Relaxed structures from a DFT study of Y on C's site in C (Fd-3m)

They can include metastable forms, forms that only their symmetry keeps from distorting, and reference structures, such as a clean host or a free molecule. Many lattices were held, and may come from another functional.

A supercell with the defect (63 C and 1 Y atoms, charge -1), relaxed in r2SCAN:
64
Lattice="0 0 7.1222 0 -7.1222 0 7.1222 0 0" pbc="T T T"
Y 0.443 -6.677 0.445
C 4.004 -6.677 0.445
C 2.266 -4.854 0.41
C 0.443 -3.116 0.445
C 4.004 -3.116 0.445
C 5.743 -1.377 0.41
C 5.743 -4.854 0.48
C 2.266 -1.377 0.48
C 3.115 -5.791 1.33
C 1.329 -4.005 1.33
C 4.863 -3.974 1.326
C 3.146 -2.257 1.326
C 6.68 -2.226 1.33
C 4.894 -0.44 1.33
C 6.43 -5.541 1.581
C 1.579 -0.69 1.581
C 3.992 -4.894 2.227
C 2.226 -3.128 2.227
C 5.783 -3.103 2.227
C 4.017 -1.337 2.227
C 2.266 -6.712 2.267
C 5.743 -6.642 2.267
C 0.408 -4.854 2.267
C 0.478 -1.377 2.267
C 1.329 -5.791 3.116
C 4.863 -5.796 3.147
C 3.11 -4.01 3.111
C 6.685 -3.974 3.147
C 1.324 -2.257 3.147
C 4.899 -2.221 3.111
C 3.146 -0.435 3.147
C 6.68 -0.44 3.116
C 0.443 -6.677 4.006
C 4.004 -6.677 4.006
C 2.226 -4.894 3.994
C 5.783 -4.894 4.018
C 0.443 -3.116 4.006
C 4.004 -3.116 4.006
C 2.226 -1.337 4.018
C 5.783 -1.337 3.994
C 3.146 -5.796 4.865
C 6.68 -5.791 4.895
C 1.324 -3.974 4.865
C 4.899 -4.01 4.901
C 6.685 -2.257 4.865
C 3.11 -2.221 4.901
C 1.329 -0.44 4.895
C 4.863 -0.435 4.865
C 5.743 -6.712 5.744
C 2.266 -6.642 5.744
C 0.478 -4.854 5.744
C 0.408 -1.377 5.744
C 4.016 -4.894 5.785
C 2.226 -3.103 5.785
C 5.783 -3.128 5.785
C 3.992 -1.337 5.785
C 1.579 -5.541 6.431
C 6.43 -0.69 6.431
C 4.894 -5.791 6.682
C 3.146 -3.974 6.686
C 6.68 -4.005 6.682
C 4.863 -2.257 6.686
C 1.329 -2.226 6.682
C 3.115 -0.44 6.682

A supercell with the defect (215 C and 1 Y atoms, charge -1), relaxed in r2SCAN:
216
Lattice="0 0 10.6834 0 -10.6834 0 10.6834 0 0" pbc="T T T"
Y 0.465 -10.258 0.425
C 4.014 -10.237 0.445
C 7.56 -10.238 0.444
C 5.787 -8.454 0.444
C 2.278 -8.403 0.408
C 0.446 -6.669 0.444
C 4.033 -6.651 0.441
C 7.544 -6.653 0.448
C 2.229 -4.896 0.445
C 5.787 -4.897 0.444
C 9.345 -4.897 0.444
C 0.445 -3.123 0.445
C 4.032 -3.141 0.449
C 7.541 -3.142 0.441
C 9.294 -1.388 0.408
C 5.787 -1.338 0.445
C 9.3 -8.409 0.48
C 2.278 -1.387 0.486
C 3.125 -9.352 1.33
C 6.671 -9.344 1.338
C 1.332 -7.557 1.33
C 4.901 -7.561 1.335
C 8.413 -7.522 1.332
C 3.122 -5.782 1.335
C 6.667 -5.776 1.335
C 10.235 -5.78 1.338
C 1.339 -4.012 1.339
C 4.908 -4.017 1.335
C 8.452 -4.01 1.335
C 3.163 -2.272 1.334
C 6.673 -2.231 1.335
C 10.243 -2.234 1.33
C 4.903 -0.448 1.339
C 8.448 -0.441 1.33
C 9.998 -9.107 1.575
C 1.59 -0.7 1.598
C 5.787 -10.238 2.228
C 4.007 -8.458 2.224
C 7.548 -8.448 2.234
C 2.225 -6.676 2.224
C 5.785 -6.673 2.228
C 9.339 -6.657 2.234
C 0.445 -4.897 2.228
C 4.011 -4.9 2.229
C 7.564 -4.894 2.228
C 2.236 -3.138 2.237
C 5.79 -3.12 2.229
C 9.349 -3.116 2.224
C 4.029 -1.346 2.237
C 7.567 -1.334 2.224
C 2.278 -10.274 2.28
C 9.3 -10.202 2.273
C 0.41 -8.409 2.273
C 0.482 -1.388 2.28
C 1.332 -9.352 3.125
C 4.901 -9.347 3.121
C 3.114 -7.569 3.113
C 6.669 -7.562 3.121
C 1.336 -5.783 3.121
C 4.896 -5.788 3.117
C 8.453 -5.779 3.121
C 3.122 -4.015 3.122
C 6.678 -4.005 3.117
C 10.238 -4.01 3.121
C 4.906 -2.231 3.122
C 8.46 -2.223 3.113
C 6.674 -0.445 3.121
C 10.243 -0.441 3.125
C 8.413 -9.35 3.16
C 10.241 -7.522 3.16
C 1.334 -2.274 3.165
C 3.165 -0.443 3.165
C 0.446 -10.238 4.013
C 4.033 -10.242 4.032
C 7.544 -10.235 4.03
C 2.225 -8.458 4.007
C 5.785 -8.454 4.009
C 9.339 -8.448 4.025
C 0.442 -6.653 4.03
C 4.006 -6.678 4.005
C 7.565 -6.674 4.008
C 2.23 -4.9 4.01
C 5.787 -4.896 4.007
C 9.345 -4.894 4.009
C 0.449 -3.142 4.032
C 4.01 -3.119 4.009
C 7.568 -3.115 4.005
C 2.237 -1.346 4.029
C 5.791 -1.339 4.01
C 9.349 -1.334 4.007
C 3.122 -9.347 4.9
C 6.667 -9.348 4.906
C 10.235 -9.344 4.902
C 1.336 -7.561 4.899
C 4.896 -7.565 4.895
C 8.453 -7.562 4.904
C 3.118 -5.787 4.895
C 6.676 -5.785 4.897
C 10.239 -5.776 4.906
C 1.335 -4.017 4.908
C 4.898 -4.007 4.898
C 8.456 -4.005 4.895
C 3.122 -2.231 4.906
C 6.678 -2.227 4.895
C 10.238 -2.231 4.9
C 1.339 -0.448 4.903
C 4.908 -0.444 4.908
C 8.452 -0.445 4.899
C 2.229 -10.238 5.786
C 5.787 -10.238 5.786
C 9.345 -10.238 5.786
C 0.445 -8.454 5.786
C 4.011 -8.454 5.783
C 7.564 -8.454 5.789
C 2.23 -6.673 5.783
C 5.787 -6.675 5.786
C 9.345 -6.673 5.789
C 0.446 -4.897 5.786
C 4.008 -4.896 5.786
C 7.566 -4.896 5.786
C 2.229 -3.119 5.79
C 5.787 -3.117 5.786
C 9.345 -3.12 5.783
C 0.445 -1.338 5.786
C 4.01 -1.338 5.79
C 7.563 -1.339 5.783
C 1.339 -9.343 6.67
C 4.908 -9.347 6.665
C 8.452 -9.347 6.673
C 3.122 -7.561 6.668
C 6.678 -7.565 6.677
C 10.238 -7.561 6.673
C 1.335 -5.774 6.665
C 4.898 -5.785 6.675
C 8.456 -5.788 6.677
C 3.117 -4.004 6.678
C 6.676 -4.007 6.675
C 10.238 -4.017 6.665
C 1.335 -2.23 6.674
C 4.895 -2.226 6.678
C 8.452 -2.231 6.668
C 3.121 -0.444 6.674
C 6.665 -0.444 6.665
C 10.234 -0.448 6.67
C 4.032 -10.234 7.542
C 7.541 -10.242 7.54
C 2.236 -8.446 7.544
C 0.449 -6.651 7.54
C 0.441 -3.141 7.542
C 9.337 -1.346 7.544
C 0.445 -10.237 7.559
C 5.79 -8.454 7.562
C 9.349 -8.458 7.566
C 4.01 -6.673 7.563
C 7.568 -6.678 7.567
C 2.229 -4.892 7.563
C 5.787 -4.896 7.565
C 9.345 -4.9 7.562
C 4.005 -3.114 7.568
C 7.564 -3.119 7.563
C 2.224 -1.333 7.567
C 5.783 -1.338 7.563
C 10.243 -9.352 8.448
C 3.163 -9.348 8.41
C 1.334 -7.518 8.409
C 10.239 -2.272 8.41
C 1.329 -0.438 8.448
C 8.409 -0.443 8.409
C 6.673 -9.347 8.451
C 4.906 -7.561 8.451
C 8.46 -7.569 8.459
C 3.122 -5.777 8.452
C 6.678 -5.787 8.456
C 10.238 -5.782 8.451
C 1.335 -4.009 8.452
C 4.895 -4.004 8.456
C 8.452 -4.015 8.451
C 3.113 -2.222 8.46
C 6.667 -2.231 8.452
C 4.9 -0.444 8.452
C 9.294 -10.274 9.295
C 2.278 -10.197 9.295
C 5.787 -10.238 9.344
C 7.567 -8.458 9.348
C 0.482 -8.403 9.295
C 4.029 -8.446 9.337
C 2.237 -6.654 9.336
C 5.791 -6.673 9.344
C 9.349 -6.676 9.348
C 0.445 -4.896 9.344
C 4.01 -4.892 9.344
C 7.563 -4.9 9.344
C 2.224 -3.115 9.349
C 5.783 -3.119 9.344
C 9.337 -3.138 9.337
C 0.404 -1.387 9.295
C 4.006 -1.333 9.349
C 7.545 -1.346 9.336
C 1.59 -9.084 9.983
C 9.975 -0.7 9.983
C 8.448 -9.352 10.242
C 4.903 -9.343 10.234
C 6.674 -7.561 10.237
C 10.243 -7.557 10.242
C 3.165 -7.518 10.24
C 1.339 -5.78 10.234
C 4.908 -5.774 10.238
C 8.452 -5.783 10.237
C 3.121 -4.009 10.238
C 6.665 -4.017 10.238
C 10.234 -4.012 10.234
C 8.409 -2.274 10.24
C 1.329 -2.234 10.245
C 4.9 -2.23 10.238
C 3.125 -0.438 10.245
C 6.67 -0.448 10.234

A supercell with the defect (63 C and 1 Y atoms, charge -1), relaxed in HSE06 with r2SCAN's correction to the forces for the k-mesh:
64
Lattice="0 0 7.0868 0 -7.0868 0 7.0868 0 0" pbc="T T T"
Y 0.447 -6.646 0.438
C 3.988 -6.644 0.44
C 2.26 -4.829 0.409
C 0.445 -3.1 0.44
C 3.988 -3.1 0.441
C 5.716 -1.372 0.409
C 5.717 -4.829 0.471
C 2.259 -1.371 0.472
C 3.102 -5.76 1.323
C 1.325 -3.984 1.323
C 4.841 -3.953 1.318
C 3.132 -2.244 1.318
C 6.648 -2.214 1.323
C 4.871 -0.437 1.323
C 6.401 -5.513 1.571
C 1.574 -0.686 1.573
C 3.978 -4.87 2.213
C 2.218 -3.111 2.214
C 5.758 -3.09 2.213
C 3.999 -1.33 2.214
C 2.26 -6.675 2.255
C 5.717 -6.613 2.254
C 0.414 -4.829 2.254
C 0.476 -1.372 2.255
C 1.325 -5.761 3.1
C 4.841 -5.765 3.13
C 3.097 -3.988 3.095
C 6.653 -3.953 3.13
C 1.32 -2.244 3.13
C 4.876 -2.209 3.095
C 3.132 -0.432 3.13
C 6.648 -0.437 3.1
C 0.445 -6.644 3.983
C 3.988 -6.643 3.983
C 2.218 -4.87 3.973
C 5.758 -4.87 3.994
C 0.444 -3.1 3.983
C 3.988 -3.1 3.983
C 2.218 -1.33 3.994
C 5.758 -1.33 3.973
C 3.132 -5.765 4.839
C 1.32 -3.953 4.84
C 6.653 -2.244 4.84
C 4.841 -0.432 4.84
C 6.648 -5.76 4.87
C 4.876 -3.988 4.874
C 3.097 -2.209 4.874
C 1.324 -0.437 4.87
C 5.716 -6.675 5.712
C 2.259 -6.612 5.712
C 0.476 -4.829 5.712
C 0.413 -1.371 5.712
C 3.999 -4.87 5.753
C 2.218 -3.089 5.753
C 5.758 -3.111 5.753
C 3.977 -1.33 5.753
C 1.574 -5.51 6.397
C 6.398 -0.686 6.397
C 4.871 -5.761 6.647
C 6.648 -3.984 6.647
C 1.324 -2.213 6.647
C 3.101 -0.437 6.647
C 3.132 -3.953 6.651
C 4.841 -2.244 6.651

A supercell with the defect (63 C and 1 Y atoms, charge -1), relaxed in PBEsol with r2SCAN's correction to the forces for the k-mesh:
64
Lattice="0 0 7.1099 0 -7.1099 0 7.1099 0 0" pbc="T T T"
Y 0.445 -6.666 0.444
C 4 -6.666 0.444
C 2.264 -4.847 0.413
C 0.445 -3.111 0.444
C 4 -3.111 0.444
C 5.736 -1.376 0.413
C 5.736 -4.847 0.474
C 2.264 -1.376 0.474
C 3.11 -5.78 1.33
C 1.328 -3.998 1.33
C 4.856 -3.968 1.325
C 3.141 -2.252 1.325
C 6.669 -2.222 1.33
C 4.887 -0.439 1.33
C 6.417 -5.529 1.581
C 1.58 -0.691 1.581
C 3.989 -4.887 2.223
C 2.225 -3.122 2.223
C 5.776 -3.1 2.223
C 4.011 -1.336 2.223
C 2.264 -6.697 2.263
C 5.736 -6.636 2.263
C 0.415 -4.847 2.263
C 0.476 -1.376 2.263
C 1.328 -5.78 3.112
C 4.856 -5.784 3.142
C 3.106 -4.002 3.108
C 6.673 -3.968 3.142
C 1.324 -2.252 3.142
C 4.891 -2.217 3.108
C 3.141 -0.435 3.142
C 6.669 -0.439 3.112
C 0.445 -6.666 3.998
C 4 -6.666 3.998
C 2.225 -4.887 3.987
C 5.776 -4.887 4.01
C 0.445 -3.111 3.998
C 4 -3.111 3.998
C 2.225 -1.336 4.01
C 5.776 -1.336 3.987
C 3.141 -5.784 4.858
C 6.669 -5.78 4.888
C 1.324 -3.968 4.858
C 4.891 -4.002 4.892
C 6.673 -2.252 4.858
C 3.106 -2.217 4.892
C 1.328 -0.439 4.888
C 4.856 -0.435 4.858
C 5.736 -6.697 5.734
C 2.264 -6.636 5.734
C 0.476 -4.847 5.734
C 0.415 -1.376 5.734
C 4.011 -4.887 5.774
C 2.225 -3.1 5.774
C 5.776 -3.122 5.774
C 3.989 -1.336 5.774
C 1.58 -5.529 6.419
C 6.417 -0.691 6.419
C 4.887 -5.78 6.671
C 3.141 -3.968 6.675
C 6.669 -3.998 6.671
C 4.856 -2.252 6.675
C 1.328 -2.222 6.671
C 3.11 -0.439 6.671
